Relaxed structures: Ge4Si

In Ge4Si, every Si atom was replaced by C or Sn. Each began in the structure of Ge4Si, and the atoms and the lattice relaxed within its symmetry.

Ge4Si (I-4m2), relaxed in revTPSS (VASP):
{"group": "I-4m2", "cell": {"a": 3.995, "c": 28.219}, "sites": [["Ge", "2b", 0, 0, 0.5], ["Ge", "2c", 0, 0.5, 0.25], ["Ge", "4e", 0, 0, 0.0972], ["Ge", "4e", 0, 0, 0.3009], ["Ge", "4f", 0, 0.5, 0.6483], ["Si", "4f", 0, 0.5, 0.0488]]}

Ge4Si (I-4m2), relaxed in PBEsol (SIESTA):
{"group": "I-4m2", "cell": {"a": 4.005, "c": 28.293}, "sites": [["Ge", "2a", 0, 0, 0], ["Ge", "2d", 0, 0.5, 0.75], ["Ge", "4e", 0, 0, 0.199], ["Ge", "4e", 0, 0, 0.403], ["Ge", "4f", 0, 0.5, 0.1481], ["Si", "4f", 0, 0.5, 0.5486]]}

Ge4C (I-4m2), relaxed in revTPSS (VASP):
{"group": "I-4m2", "cell": {"a": 3.729, "c": 26.227}, "sites": [["C", "4f", 0, 0.5, 0.5372], ["Ge", "2a", 0, 0, 0], ["Ge", "2d", 0, 0.5, 0.75], ["Ge", "4e", 0, 0, 0.1923], ["Ge", "4e", 0, 0, 0.4227], ["Ge", "4f", 0, 0.5, 0.1352]]}

Ge4C (I-4m2), relaxed in PBEsol (SIESTA):
{"group": "I-4m2", "cell": {"a": 3.726, "c": 26.43}, "sites": [["C", "4f", 0, 0.5, 0.0379], ["Ge", "2b", 0, 0, 0.5], ["Ge", "2c", 0, 0.5, 0.25], ["Ge", "4e", 0, 0, 0.0777], ["Ge", "4e", 0, 0, 0.3075], ["Ge", "4f", 0, 0.5, 0.6355]]}

Ge4Sn (I-4m2), relaxed in revTPSS (VASP):
{"group": "I-4m2", "cell": {"a": 4.158, "c": 29.455}, "sites": [["Ge", "2a", 0, 0, 0], ["Ge", "2d", 0, 0.5, 0.75], ["Ge", "4e", 0, 0, 0.2027], ["Ge", "4e", 0, 0, 0.3917], ["Ge", "4f", 0, 0.5, 0.1554], ["Sn", "4f", 0, 0.5, 0.554]]}

Ge4Sn (I-4m2), relaxed in PBEsol (SIESTA):
{"group": "I-4m2", "cell": {"a": 4.173, "c": 29.547}, "sites": [["Ge", "2a", 0, 0, 0], ["Ge", "2d", 0, 0.5, 0.75], ["Ge", "4e", 0, 0, 0.2027], ["Ge", "4e", 0, 0, 0.3919], ["Ge", "4f", 0, 0.5, 0.1553], ["Sn", "4f", 0, 0.5, 0.5539]]}
